Relaxed structures: CoCu2Al3

One point defect at a time was put into CoCu2Al3: Al vacancy (next to 6 Al and 8 Cu); Co-on-Al antisite (next to 6 Al and 8 Cu); Cu vacancy. The perfect cell has 24 atoms. Its lattice was held, and the atoms relaxed.

A neutral Al vacancy (next to 6 Al and 8 Cu) in CoCu2Al3 (P4/mmm), 24-atom cell, spin-polarized, relaxed in PBEsol (Quantum ESPRESSO):
{"group": "I4/mmm", "cell": {"a": 5.806, "c": 17.471}, "sites": [["Al", "2b", 0, 0, 0.5], ["Al", "4c", 0, 0.5, 0], ["Al", "4e", 0, 0, 0.1736], ["Al", "4e", 0, 0, 0.331], ["Al", "8g", 0, 0.5, 0.1708], ["Co", "8f", 0.25, 0.25, 0.25], ["Cu", "16m", 0.2356, 0.2356, 0.0818]]}

A neutral Co-on-Al antisite (next to 6 Al and 8 Cu) in CoCu2Al3 (P4/mmm), 24-atom cell, spin-polarized, relaxed in PBEsol (Quantum ESPRESSO):
{"group": "I4/mmm", "cell": {"a": 5.806, "c": 17.471}, "sites": [["Al", "2b", 0, 0, 0.5], ["Al", "4c", 0, 0.5, 0], ["Al", "4e", 0, 0, 0.1695], ["Al", "4e", 0, 0, 0.3278], ["Al", "8g", 0, 0.5, 0.1725], ["Co", "2a", 0, 0, 0], ["Co", "8f", 0.25, 0.25, 0.25], ["Cu", "16m", 0.2485, 0.2485, 0.0852]]}

A neutral Cu vacancy in CoCu2Al3 (P4/mmm), 24-atom cell, spin-polarized, relaxed in PBEsol (Quantum ESPRESSO):
{"group": "I4mm", "cell": {"a": 5.806, "c": 17.471}, "sites": [["Al", "8c", 0.2418, 0.2418, 0.4971], ["Al", "8c", 0.2433, 0.2433, 0.3294], ["Al", "8c", 0.2497, 0.2497, 0.1737], ["Co", "2a", 0, 0, 0.2474], ["Co", "2a", 0, 0, 0.7514], ["Co", "4b", 0, 0.5, 0.2525], ["Cu", "2a", 0, 0, 0.0828], ["Cu", "2a", 0, 0, 0.5871], ["Cu", "2a", 0, 0, 0.9137], ["Cu", "4b", 0, 0.5, 0.0853], ["Cu", "4b", 0, 0.5, 0.4139]]}
